Relaxed structures: TiV2WN2

Films of TiV2WN2 with (100) faces were cut to different thicknesses. Each has the bulk's composition, and bare surfaces. Indices refer to the conventional cell of the ordered crystal (Imm2). The in-plane lattice was held at the bulk's, and all atoms relaxed.

TiV2WN2 (Imm2), relaxed in PBEsol:
{"group": "Imm2", "cell": {"a": 3.936, "b": 4.181, "c": 8.202}, "sites": [["N", "2a", 0, 0, 0.0029], ["N", "2b", 0, 0.5, 0.2471], ["Ti", "2a", 0, 0, 0.2512], ["V", "2a", 0, 0, 0.7643], ["V", "2b", 0, 0.5, 0.4851], ["W", "2b", 0, 0.5, 0.9993]]}

TiV2WN2 (Imm2), relaxed in r2SCAN+SOC:
{"group": "Imm2", "cell": {"a": 3.935, "b": 4.221, "c": 8.268}, "sites": [["N", "2a", 0, 0, 0.0049], ["N", "2b", 0, 0.5, 0.2447], ["Ti", "2a", 0, 0, 0.2536], ["V", "2a", 0, 0, 0.7666], ["V", "2b", 0, 0.5, 0.4839], ["W", "2b", 0, 0.5, 0.9962]]}

The (100) surface of TiV2WN2 (Imm2), 3.9 Å film, relaxed in r2SCAN:
12
Lattice="4.221 0 0 0 8.2634 0 0 0 14.9679" pbc="T T F"
N 0 2.036 6.069
N 2.11 4.157 6.205
Ti 2.11 2.154 6.406
W 0 4.027 6.65
V 0 0.212 6.704
V 2.11 6.007 6.811
V 0 1.875 8.156
V 2.11 4.344 8.263
W 2.11 8.158 8.318
Ti 0 6.286 8.561
N 0 0.025 8.762
N 2.11 6.168 8.899

The (100) surface of TiV2WN2 (Imm2), 3.9 Å film, relaxed in PBEsol:
12
Lattice="4.1812 0 0 0 8.2019 0 0 0 14.9679" pbc="T T F"
N 0 2.012 6.09
N 2.091 4.136 6.199
Ti 2.091 2.133 6.417
W 0 4.002 6.609
V 0 0.193 6.724
V 2.091 5.977 6.808
V 0 1.876 8.16
V 2.091 4.294 8.243
W 2.091 8.103 8.359
Ti 0 6.234 8.551
N 0 0.035 8.769
N 2.091 6.113 8.878

The (100) surface of TiV2WN2 (Imm2), 3.9 Å film, relaxed in r2SCAN+SOC:
12
Lattice="4.2208 0 0 0 8.268 0 0 0 14.9679" pbc="T T F"
N 0 2.039 6.073
N 2.11 4.158 6.204
Ti 2.11 2.156 6.411
W 0 4.029 6.649
V 0 0.214 6.705
V 2.11 6.008 6.807
V 0 1.874 8.161
V 2.11 4.348 8.263
W 2.11 8.163 8.319
Ti 0 6.29 8.556
N 0 0.024 8.764
N 2.11 6.173 8.894

The (100) surface of TiV2WN2 (Imm2), 5.9 Å film, relaxed in r2SCAN:
18
Lattice="4.221 0 0 0 8.2634 0 0 0 16.9357" pbc="T T F"
N 0 2.049 6.246
N 2.11 4.133 6.294
V 0 0.238 6.637
Ti 2.11 2.147 6.574
W 0 4.044 6.564
V 2.11 5.971 6.633
W 2.11 0.068 8.468
V 0 2.058 8.468
V 2.11 4.16 8.468
Ti 0 6.12 8.468
N 2.11 6.226 8.468
N 0 8.245 8.468
V 0 0.238 10.299
V 2.11 5.971 10.302
Ti 2.11 2.147 10.362
W 0 4.044 10.371
N 2.11 4.133 10.642
N 0 2.049 10.689

The (100) surface of TiV2WN2 (Imm2), 5.9 Å film, relaxed in PBEsol:
18
Lattice="4.1812 0 0 0 8.2019 0 0 0 16.9357" pbc="T T F"
N 0 2.019 6.288
N 2.091 4.115 6.324
V 0 0.184 6.618
Ti 2.091 2.124 6.591
W 0 4.011 6.583
V 2.091 5.972 6.628
N 0 0.007 8.468
W 2.091 0.051 8.468
V 0 2.027 8.468
V 2.091 4.151 8.468
Ti 0 6.111 8.468
N 2.091 6.167 8.468
V 0 0.184 10.317
Ti 2.091 2.124 10.345
V 2.091 5.972 10.308
W 0 4.011 10.352
N 0 2.019 10.648
N 2.091 4.115 10.612

The (100) surface of TiV2WN2 (Imm2), 5.9 Å film, relaxed in r2SCAN+SOC:
18
Lattice="4.2208 0 0 0 8.268 0 0 0 16.9357" pbc="T T F"
N 0 2.051 6.249
N 2.11 4.134 6.296
V 0 0.238 6.637
Ti 2.11 2.149 6.582
W 0 4.046 6.569
V 2.11 5.974 6.633
W 2.11 0.064 8.468
V 0 2.054 8.468
V 2.11 4.167 8.468
Ti 0 6.129 8.468
N 2.11 6.229 8.468
N 0 8.25 8.468
V 0 0.238 10.299
V 2.11 5.974 10.303
Ti 2.11 2.149 10.354
W 0 4.046 10.367
N 2.11 4.134 10.639
N 0 2.051 10.687

The (100) surface of TiV2WN2 (Imm2), 7.9 Å film, relaxed in r2SCAN:
24
Lattice="4.221 0 0 0 8.2634 0 0 0 18.9036" pbc="T T F"
N 0 2.019 6.124
N 2.11 4.122 6.227
Ti 2.11 2.139 6.474
W 0 4.004 6.63
V 0 0.236 6.683
V 2.11 5.945 6.749
V 0 1.996 8.316
V 2.11 4.252 8.335
W 2.11 0.027 8.379
Ti 0 6.213 8.587
N 2.11 6.251 8.639
N 0 8.243 8.578
N 0 2.119 10.265
Ti 2.11 2.081 10.317
N 2.11 4.112 10.326
W 0 4.159 10.525
V 0 0.12 10.569
V 2.11 6.128 10.587
V 0 1.814 12.155
V 2.11 4.367 12.221
W 2.11 8.136 12.273
Ti 0 6.271 12.43
N 0 8.253 12.677
N 2.11 6.151 12.779

The (100) surface of TiV2WN2 (Imm2), 7.9 Å film, relaxed in PBEsol:
24
Lattice="4.1812 0 0 0 8.2019 0 0 0 18.9036" pbc="T T F"
N 0 2.001 6.231
N 2.091 4.104 6.268
Ti 2.091 2.116 6.526
W 0 3.995 6.578
V 0 0.188 6.654
V 2.091 5.936 6.703
W 2.091 0.042 8.429
V 0 2.032 8.426
V 2.091 4.163 8.41
N 0 0.01 8.526
Ti 0 6.142 8.546
N 2.091 6.179 8.552
Ti 2.091 2.041 10.357
N 0 2.078 10.352
N 2.091 4.111 10.377
V 0 0.062 10.494
W 0 4.143 10.475
V 2.091 6.133 10.478
V 0 1.835 12.201
V 2.091 4.289 12.25
W 2.091 8.096 12.326
Ti 0 6.216 12.377
N 0 0.003 12.636
N 2.091 6.102 12.673

The (100) surface of TiV2WN2 (Imm2), 7.9 Å film, relaxed in r2SCAN+SOC:
24
Lattice="4.2208 0 0 0 8.268 0 0 0 18.9036" pbc="T T F"
N 0 2.024 6.13
N 2.11 4.124 6.228
Ti 2.11 2.142 6.481
W 0 4.009 6.628
V 0 0.237 6.684
V 2.11 5.948 6.746
V 0 1.994 8.321
V 2.11 4.254 8.337
W 2.11 0.026 8.383
Ti 0 6.215 8.584
N 2.11 6.254 8.634
N 0 8.246 8.578
N 0 2.12 10.269
Ti 2.11 2.081 10.319
N 2.11 4.112 10.325
W 0 4.16 10.52
V 0 0.12 10.567
V 2.11 6.128 10.583
V 0 1.814 12.158
V 2.11 4.371 12.22
W 2.11 8.143 12.275
Ti 0 6.276 12.422
N 0 8.258 12.675
N 2.11 6.158 12.774
